Relaxed structures: Au3Mg2

Films of Au3Mg2 with (0001) faces were cut to different thicknesses. Each has the bulk's composition, and bare surfaces. The in-plane lattice was held at the bulk's, and all atoms relaxed.

The (0001) surface of Au3Mg2 (P-3m1), 5.6 Å film, relaxed in PBEsol (VASP):
5
Lattice="4.491 0 0 -2.2455 3.8893 0 0 0 16.6737" pbc="T T F"
Mg 0 2.593 6.758
Au 2.245 1.296 7.119
Au 0 0 8.337
Au 0 2.593 9.555
Mg 2.245 1.296 9.916

The (0001) surface of Au3Mg2 (P-3m1), 11.2 Å film, relaxed in PBEsol (VASP):
10
Lattice="4.491 0 0 -2.2455 3.8893 0 0 0 22.2794" pbc="T T F"
Mg 0 2.593 6.649
Au 2.245 1.296 7.211
Au 0 0 8.277
Au 0 2.593 9.447
Mg 2.245 1.296 10.123
Mg 0 2.593 12.157
Au 2.245 1.296 12.832
Au 0 0 14.003
Au 0 2.593 15.069
Mg 2.245 1.296 15.63

The (0001) surface of Au3Mg2 (P-3m1), 16.8 Å film, relaxed in PBEsol (VASP):
15
Lattice="4.491 0 0 -2.2455 3.8893 0 0 0 27.8851" pbc="T T F"
Mg 0 2.593 6.669
Au 2.245 1.296 7.255
Au 0 0 8.291
Au 0 2.593 9.443
Mg 2.245 1.296 10.158
Mg 0 2.593 12.137
Au 2.245 1.296 12.879
Au 0 0 13.943
Au 0 2.593 15.006
Mg 2.245 1.296 15.748
Mg 0 2.593 17.728
Au 2.245 1.296 18.442
Au 0 0 19.594
Au 0 2.593 20.63
Mg 2.245 1.296 21.216
